Relaxed structures: Ta2V

Superlattices of Ta2V and Ta2W were built with (100) interfaces. Each has n planes of V and then n of W, and n was varied. Each stands free: its atoms and lattice relaxed, so the two kinds of layer share one in-plane lattice. The two pure crystals are given unstrained, in the same structure.

Ta4VW (Pmmm), 1 + 1 superlattice, relaxed in PBEsol:
{"group": "Pmmm", "cell": {"a": 3.201, "b": 6.403, "c": 9.697}, "sites": [["Ta", "1d", 0.5, 0, 0.5], ["Ta", "1h", 0.5, 0.5, 0.5], ["Ta", "2m", 0, 0.246, 0], ["Ta", "4u", 0, 0.2482, 0.3228], ["V", "2s", 0.5, 0, 0.1635], ["W", "2t", 0.5, 0.5, 0.1648]]}

Ta4VW (Pmmm), 1 + 1 superlattice, relaxed in r2SCAN+D3(BJ)-ATM:
{"group": "Pmmm", "cell": {"a": 3.216, "b": 6.435, "c": 9.736}, "sites": [["Ta", "1d", 0.5, 0, 0.5], ["Ta", "1h", 0.5, 0.5, 0.5], ["Ta", "2m", 0, 0.2468, 0], ["Ta", "4u", 0, 0.2488, 0.322], ["V", "2s", 0.5, 0, 0.1627], ["W", "2t", 0.5, 0.5, 0.1651]]}

Ta4VW (Pmmm), 1 + 1 superlattice, relaxed in HSE06:
{"group": "Pmmm", "cell": {"a": 3.223, "b": 6.459, "c": 9.755}, "sites": [["Ta", "1d", 0.5, 0, 0.5], ["Ta", "1h", 0.5, 0.5, 0.5], ["Ta", "2m", 0, 0.2461, 0], ["Ta", "4u", 0, 0.2492, 0.3196], ["V", "2s", 0.5, 0, 0.1608], ["W", "2t", 0.5, 0.5, 0.1654]]}

Ta4VW (Pmmm), 2 + 2 superlattice, relaxed in r2SCAN:
{"group": "Pmmm", "cell": {"a": 3.228, "b": 9.773, "c": 12.86}, "sites": [["Ta", "1a", 0, 0, 0], ["Ta", "1c", 0, 0, 0.5], ["Ta", "2m", 0, 0.3244, 0], ["Ta", "2n", 0, 0.3183, 0.5], ["Ta", "2q", 0, 0, 0.2537], ["Ta", "2t", 0.5, 0.5, 0.1259], ["Ta", "2t", 0.5, 0.5, 0.3764], ["Ta", "4u", 0, 0.3223, 0.2519], ["V", "4v", 0.5, 0.1629, 0.3784], ["W", "4v", 0.5, 0.1652, 0.1276]]}

Ta4VW (Pmmm), 2 + 2 superlattice, relaxed in PBEsol:
{"group": "Pmmm", "cell": {"a": 3.207, "b": 9.698, "c": 12.772}, "sites": [["Ta", "1a", 0, 0, 0], ["Ta", "1c", 0, 0, 0.5], ["Ta", "2m", 0, 0.3255, 0], ["Ta", "2n", 0, 0.319, 0.5], ["Ta", "2q", 0, 0, 0.2542], ["Ta", "2t", 0.5, 0.5, 0.1261], ["Ta", "2t", 0.5, 0.5, 0.3766], ["Ta", "4u", 0, 0.3235, 0.2523], ["V", "4v", 0.5, 0.1631, 0.3782], ["W", "4v", 0.5, 0.1651, 0.1276]]}

Ta4VW (Pmmm), 2 + 2 superlattice, relaxed in r2SCAN+D3(BJ)-ATM:
{"group": "Pmmm", "cell": {"a": 3.22, "b": 9.747, "c": 12.826}, "sites": [["Ta", "1a", 0, 0, 0], ["Ta", "1c", 0, 0, 0.5], ["Ta", "2m", 0, 0.3247, 0], ["Ta", "2n", 0, 0.3184, 0.5], ["Ta", "2q", 0, 0, 0.2539], ["Ta", "2t", 0.5, 0.5, 0.126], ["Ta", "2t", 0.5, 0.5, 0.3765], ["Ta", "4u", 0, 0.3225, 0.2521], ["V", "4v", 0.5, 0.1628, 0.3784], ["W", "4v", 0.5, 0.1652, 0.1276]]}

Ta4VW (Pmmm), 2 + 2 superlattice, relaxed in HSE06:
{"group": "Pmmm", "cell": {"a": 3.225, "b": 9.772, "c": 12.873}, "sites": [["Ta", "1a", 0, 0, 0], ["Ta", "1c", 0, 0, 0.5], ["Ta", "2m", 0, 0.3236, 0], ["Ta", "2n", 0, 0.3144, 0.5], ["Ta", "2q", 0, 0, 0.2549], ["Ta", "2t", 0.5, 0.5, 0.1257], ["Ta", "2t", 0.5, 0.5, 0.3764], ["Ta", "4u", 0, 0.3204, 0.2517], ["V", "4v", 0.5, 0.1634, 0.3786], ["W", "4v", 0.5, 0.1654, 0.1276]]}

Ta2W (P4/mmm), relaxed in r2SCAN:
{"group": "P4/mmm", "cell": {"a": 3.242, "c": 9.829}, "sites": [["Ta", "1a", 0, 0, 0], ["Ta", "1d", 0.5, 0.5, 0.5], ["Ta", "2g", 0, 0, 0.3243], ["W", "2h", 0.5, 0.5, 0.1656]]}

Ta2W (P4/mmm), relaxed in PBEsol:
{"group": "P4/mmm", "cell": {"a": 3.221, "c": 9.767}, "sites": [["Ta", "1a", 0, 0, 0], ["Ta", "1d", 0.5, 0.5, 0.5], ["Ta", "2g", 0, 0, 0.3255], ["W", "2h", 0.5, 0.5, 0.1656]]}

Ta2W (P4/mmm), relaxed in r2SCAN+D3(BJ)-ATM:
{"group": "P4/mmm", "cell": {"a": 3.235, "c": 9.804}, "sites": [["Ta", "1a", 0, 0, 0], ["Ta", "1d", 0.5, 0.5, 0.5], ["Ta", "2g", 0, 0, 0.3245], ["W", "2h", 0.5, 0.5, 0.1657]]}

Ta2W (P4/mmm), relaxed in HSE06:
{"group": "P4/mmm", "cell": {"a": 3.236, "c": 9.866}, "sites": [["Ta", "1a", 0, 0, 0], ["Ta", "1d", 0.5, 0.5, 0.5], ["Ta", "2g", 0, 0, 0.3229], ["W", "2h", 0.5, 0.5, 0.1653]]}
